Relaxed structures: Ca2IrO4

In Ca2IrO4, a fraction x of the Ca atoms was replaced by Mn. Every composition used one cell of 7 atoms with 2 of these sites, and the atoms and the lattice relaxed.

Ca2IrO4 (Cmmm), relaxed in PBEsol (our DFT code):
{"group": "Cmmm", "cell": {"a": 6.724, "b": 9.055, "c": 3.234}, "sites": [["Ca", "4e", 0.25, 0.25, 0], ["Ir", "2c", 0, 0.5, 0.5], ["O", "4g", 0.1819, 0.5, 0], ["O", "4j", 0, 0.2746, 0.5]]}

Ca2IrO4 (Cmmm), relaxed in vdW-DF-cx (SIESTA):
{"group": "Cmmm", "cell": {"a": 6.731, "b": 9.096, "c": 3.242}, "sites": [["Ca", "4e", 0.25, 0.25, 0], ["Ir", "2c", 0, 0.5, 0.5], ["O", "4g", 0.1848, 0.5, 0], ["O", "4j", 0, 0.2741, 0.5]]}

CaMnIrO4 (P2/m), spin-polarized, relaxed in PBEsol (our DFT code):
{"group": "P2/m", "cell": {"a": 5.101, "b": 3.182, "c": 5.436, "beta": 106.7}, "sites": [["Ca", "1d", 0.5, 0, 0], ["Ir", "1h", 0.5, 0.5, 0.5], ["Mn", "1c", 0, 0, 0.5], ["O", "2m", 0.2688, 0, 0.3201], ["O", "2n", 0.2284, 0.5, 0.7226]]}

CaMnIrO4 (P2/m), spin-polarized, relaxed in vdW-DF-cx (SIESTA):
{"group": "P2/m", "cell": {"a": 5.088, "b": 3.185, "c": 5.485, "beta": 106.85}, "sites": [["Ca", "1d", 0.5, 0, 0], ["Ir", "1h", 0.5, 0.5, 0.5], ["Mn", "1c", 0, 0, 0.5], ["O", "2m", 0.2661, 0, 0.3151], ["O", "2n", 0.228, 0.5, 0.7239]]}

Mn2IrO4 (Cmmm), spin-polarized, relaxed in PBEsol (our DFT code):
{"group": "Cmmm", "cell": {"a": 5.99, "b": 8.18, "c": 3.112}, "sites": [["Ir", "2c", 0, 0.5, 0.5], ["Mn", "4e", 0.25, 0.25, 0], ["O", "4g", 0.221, 0.5, 0], ["O", "4j", 0, 0.2477, 0.5]]}

Mn2IrO4 (Cmmm), spin-polarized, relaxed in vdW-DF-cx (SIESTA):
{"group": "Cmmm", "cell": {"a": 5.995, "b": 8.216, "c": 3.113}, "sites": [["Ir", "2c", 0, 0.5, 0.5], ["Mn", "4e", 0.25, 0.25, 0], ["O", "4g", 0.2251, 0.5, 0], ["O", "4j", 0, 0.2469, 0.5]]}
